Relaxed structures: InAlPSb

In InAlPSb, every Sb atom was replaced by As or Bi. Each began in the structure of InAlPSb, and the atoms and the lattice relaxed within its symmetry.

InAlPAs (R3m), held on the lattice of InAlPSb, relaxed in PBEsol:
{"group": "R3m", "cell": {"a": 4.211, "c": 21.063}, "sites": [["Al", "3a", 0, 0, 0.9983], ["As", "3a", 0, 0, 0.1195], ["In", "3a", 0, 0, 0.5028], ["P", "3a", 0, 0, 0.6294]]}
